Crystal record: W3CrFe8 (P3m1)

W3CrFe8 was built from W3MoFe8 (P3m1; itself made from Fe2W by substitution) by replacing Mo by Cr.

Method
PBE: plane-wave DFT (VASP), gave the structure
SevenNet-0: machine-learned potential, relaxed for itself
r2SCAN: meta-GGA DFT (VASP), at the PBE geometry

Computing times, on virtual CPUs of a shared server
Method | k-points | One run
PBE (VASP) | 8×8×4 | 7.1 min on 16 CPUs
r2SCAN (VASP) | 8×8×4 | 5.1 min on 12 CPUs
SevenNet-0 | n/a | under 1 s on 1 CPU
One run is the wall time to compute the 12-atom cell from scratch, at fixed geometry with those k-points, plus any analysis of its bands, orbitals and charges, which differs between methods.

The density of states is a broadened average over interpolated bands, and can be 20% or more from the value at the Fermi level itself. The spins were started parallel, and another order may lie lower.

Structure
The crystal is trigonal (P3m1). Its primitive cell in fractional coordinates:
a, b, c = 4.637, 4.637, 7.709 Å; α, β, γ = 90°, 90°, 120°
Fe 0 0 0.0003
Fe 0 0 0.5009
Fe 0.171 0.829 0.252
Fe 0.3408 0.1704 0.7465
Fe 0.8296 0.6592 0.7465
Fe 0.171 0.342 0.252
Fe 0.658 0.829 0.252
Fe 0.8296 0.1704 0.7465
Cr 0.3333 0.6667 0.5722
W 0.3333 0.6667 0.9261
W 0.6667 0.3333 0.4362
W 0.6667 0.3333 0.0688

Properties
Property | Method and value
Formation energy (eV/atom) | SevenNet-0 gives −0.112
Spin moment per atom (μB) | r2SCAN gives 1.74
Volume per atom (Å³) | SevenNet-0 gives 12.02
Bulk modulus (GPa) | SevenNet-0 gives 258
Density of states within 0.4 eV of E_F (states/eV per atom) | r2SCAN gives 0.81

LDA in the program GPAW has no result, as it didn't converge within the allowed steps. Local-orbital PBE in the program CP2K has no result, as it didn't converge within the allowed steps.

Stability
At 0 K, SevenNet-0 finds no imaginary vibration in a supercell of 48 atoms. In PBE it is unstable against its elements.